Relaxed structures: Ti3MoSi8

In Ti3MoSi8, one Ti atom in 15 (site 2 of 2) was replaced by Mg or Hf. All runs used one cell of 60 atoms, in which the atoms and the lattice relaxed.

Ti3MoSi8 (C2), relaxed in PBE:
{"group": "C2", "cell": {"a": 7.987, "b": 13.567, "c": 3.521, "beta": 116.14}, "sites": [["Mo", "2a", 0, 0.1101, 0], ["Si", "2a", 0, 0.4412, 0], ["Si", "2a", 0, 0.7484, 0], ["Si", "2b", 0, 0.2552, 0.5], ["Si", "2b", 0, 0.9361, 0.5], ["Si", "4c", 0.2477, 0.0577, 0.7477], ["Si", "4c", 0.2483, 0.75, 0.7482], ["Ti", "2b", 0, 0.6018, 0.5], ["Ti", "4c", 0.248, 0.8959, 0.2479]]}

Mg substituting for Ti (site 2 of 2) in Ti3MoSi8 (C2), 1 in 15, relaxed in PBE:
{"group": "C2", "cell": {"a": 12.85, "b": 13.563, "c": 10.086, "beta": 100.93}, "sites": [["Mg", "2a", 0, 0.3047, 0], ["Mo", "2b", 0, 0.2885, 0.5], ["Mo", "4c", 0.0896, 0.7901, 0.9071], ["Mo", "4c", 0.1902, 0.2901, 0.3095], ["Si", "2a", 0, 0.6412, 0], ["Si", "2a", 0, 0.96, 0], ["Si", "2b", 0, 0.6527, 0.5], ["Si", "2b", 0, 0.9536, 0.5], ["Si", "4c", 0.0011, 0.6502, 0.2504], ["Si", "4c", 0.003, 0.3439, 0.7445], ["Si", "4c", 0.0988, 0.4638, 0.4018], ["Si", "4c", 0.099, 0.15, 0.1527], ["Si", "4c", 0.0991, 0.1429, 0.4022], ["Si", "4c", 0.1006, 0.1506, 0.9009], ["Si", "4c", 0.1013, 0.1479, 0.6518], ["Si", "4c", 0.102, 0.8431, 0.1523], ["Si", "4c", 0.1032, 0.4579, 0.9009], ["Si", "4c", 0.1049, 0.8389, 0.6575], ["Si", "4c", 0.1973, 0.3434, 0.5536], ["Si", "4c", 0.1987, 0.9683, 0.8011], ["Si", "4c", 0.1989, 0.6491, 0.0498], ["Si", "4c", 0.1995, 0.6506, 0.2989], ["Si", "4c", 0.2, 0.6536, 0.7994], ["Si", "4c", 0.2003, 0.6498, 0.5478], ["Si", "4c", 0.2006, 0.9623, 0.3004], ["Si", "4c", 0.2092, 0.3393, 0.0589], ["Ti", "4c", 0.0005, 0.0028, 0.7503], ["Ti", "4c", 0.1003, 0.5071, 0.6497], ["Ti", "4c", 0.1007, 0.5014, 0.1525], ["Ti", "4c", 0.1018, 0.7985, 0.4009], ["Ti", "4c", 0.1985, 0.0064, 0.0516], ["Ti", "4c", 0.2008, 0.2956, 0.8036], ["Ti", "4c", 0.2012, 0.0021, 0.5522]]}

Hf substituting for Ti (site 2 of 2) in Ti3MoSi8 (C2), 1 in 15, relaxed in PBE:
{"group": "C2", "cell": {"a": 12.825, "b": 13.604, "c": 10.073, "beta": 100.73}, "sites": [["Hf", "2a", 0, 0.2998, 0], ["Mo", "2b", 0, 0.2881, 0.5], ["Mo", "4c", 0.0915, 0.7896, 0.9068], ["Mo", "4c", 0.1918, 0.2904, 0.3065], ["Si", "2a", 0, 0.6419, 0], ["Si", "2a", 0, 0.961, 0], ["Si", "2b", 0, 0.6526, 0.5], ["Si", "2b", 0, 0.954, 0.5], ["Si", "4c", 0.0013, 0.6504, 0.2507], ["Si", "4c", 0.0029, 0.3459, 0.7438], ["Si", "4c", 0.0989, 0.1431, 0.4011], ["Si", "4c", 0.0996, 0.1475, 0.1519], ["Si", "4c", 0.0996, 0.4648, 0.4019], ["Si", "4c", 0.1008, 0.1483, 0.6511], ["Si", "4c", 0.1012, 0.843, 0.1518], ["Si", "4c", 0.1014, 0.1486, 0.8993], ["Si", "4c", 0.1027, 0.4602, 0.9002], ["Si", "4c", 0.1042, 0.8392, 0.6558], ["Si", "4c", 0.1976, 0.3425, 0.551], ["Si", "4c", 0.1994, 0.6494, 0.0508], ["Si", "4c", 0.1995, 0.9663, 0.7996], ["Si", "4c", 0.1999, 0.6517, 0.3004], ["Si", "4c", 0.2001, 0.6513, 0.8003], ["Si", "4c", 0.2005, 0.96, 0.3007], ["Si", "4c", 0.2006, 0.6509, 0.549], ["Si", "4c", 0.2077, 0.3414, 0.0557], ["Ti", "4c", 0.0006, 0.0025, 0.7499], ["Ti", "4c", 0.1001, 0.5071, 0.6498], ["Ti", "4c", 0.1009, 0.5034, 0.1524], ["Ti", "4c", 0.1009, 0.7983, 0.4009], ["Ti", "4c", 0.1993, 0.005, 0.05], ["Ti", "4c", 0.2006, 0.2969, 0.8011], ["Ti", "4c", 0.2009, 0.0035, 0.5513]]}
